Relaxed structures: TiRu

In TiRu, every Ru atom was replaced by Al, Cu or Ag. Each began in the structure of TiRu, and the atoms and the lattice relaxed within its symmetry.

TiRu (Pm-3m), relaxed in optB86b-vdW (VASP):
{"group": "Pm-3m", "cell": {"a": 3.061}, "sites": [["Ru", "1b", 0.5, 0.5, 0.5], ["Ti", "1a", 0, 0, 0]]}

TiAl (Pm-3m), unstable to distortion according to a learned potential, relaxed in optB86b-vdW (VASP):
{"group": "Pm-3m", "cell": {"a": 3.17}, "sites": [["Al", "1b", 0.5, 0.5, 0.5], ["Ti", "1a", 0, 0, 0]]}

TiAl (Pm-3m), unstable to distortion according to a learned potential, relaxed in TPSS (VASP):
{"group": "Pm-3m", "cell": {"a": 3.165}, "sites": [["Al", "1b", 0.5, 0.5, 0.5], ["Ti", "1a", 0, 0, 0]]}

TiCu (Pm-3m), unstable to distortion according to a learned potential, relaxed in r2SCAN (our DFT code):
{"group": "Pm-3m", "cell": {"a": 3.055}, "sites": [["Cu", "1b", 0.5, 0.5, 0.5], ["Ti", "1a", 0, 0, 0]]}

TiCu (Pm-3m), unstable to distortion according to a learned potential, relaxed in optB86b-vdW (VASP):
{"group": "Pm-3m", "cell": {"a": 3.055}, "sites": [["Cu", "1b", 0.5, 0.5, 0.5], ["Ti", "1a", 0, 0, 0]]}

TiCu (Pm-3m), unstable to distortion according to a learned potential, relaxed in TPSS (VASP):
{"group": "Pm-3m", "cell": {"a": 3.047}, "sites": [["Cu", "1b", 0.5, 0.5, 0.5], ["Ti", "1a", 0, 0, 0]]}

TiCu (Pm-3m), unstable to distortion according to a learned potential, relaxed in HSE06 (our DFT code):
{"group": "Pm-3m", "cell": {"a": 3.067}, "sites": [["Cu", "1b", 0.5, 0.5, 0.5], ["Ti", "1a", 0, 0, 0]]}

TiAg (Pm-3m), spin-polarized, unstable to distortion according to a learned potential, relaxed in optB86b-vdW (VASP):
{"group": "Pm-3m", "cell": {"a": 3.251}, "sites": [["Ag", "1b", 0.5, 0.5, 0.5], ["Ti", "1a", 0, 0, 0]]}

TiAg (Pm-3m), spin-polarized, unstable to distortion according to a learned potential, relaxed in TPSS (VASP):
{"group": "Pm-3m", "cell": {"a": 3.257}, "sites": [["Ag", "1b", 0.5, 0.5, 0.5], ["Ti", "1a", 0, 0, 0]]}

TiCu (Pm-3m), held on the lattice of TiRu, spin-polarized, relaxed in r2SCAN (our DFT code):
{"group": "Pm-3m", "cell": {"a": 3.066}, "sites": [["Cu", "1b", 0.5, 0.5, 0.5], ["Ti", "1a", 0, 0, 0]]}

TiCu (Pm-3m), held on the lattice of TiRu, spin-polarized, relaxed in PBEsol (Quantum ESPRESSO):
{"group": "Pm-3m", "cell": {"a": 3.045}, "sites": [["Cu", "1b", 0.5, 0.5, 0.5], ["Ti", "1a", 0, 0, 0]]}

TiCu (Pm-3m), held on the lattice of TiRu, spin-polarized, relaxed in optB86b-vdW (VASP):
{"group": "Pm-3m", "cell": {"a": 3.061}, "sites": [["Cu", "1b", 0.5, 0.5, 0.5], ["Ti", "1a", 0, 0, 0]]}

TiCu (Pm-3m), held on the lattice of TiRu, spin-polarized, relaxed in TPSS (VASP):
{"group": "Pm-3m", "cell": {"a": 3.066}, "sites": [["Cu", "1b", 0.5, 0.5, 0.5], ["Ti", "1a", 0, 0, 0]]}

TiCu (Pm-3m), held on the lattice of TiRu, spin-polarized, relaxed in HSE06 (our DFT code):
{"group": "Pm-3m", "cell": {"a": 3.054}, "sites": [["Cu", "1b", 0.5, 0.5, 0.5], ["Ti", "1a", 0, 0, 0]]}
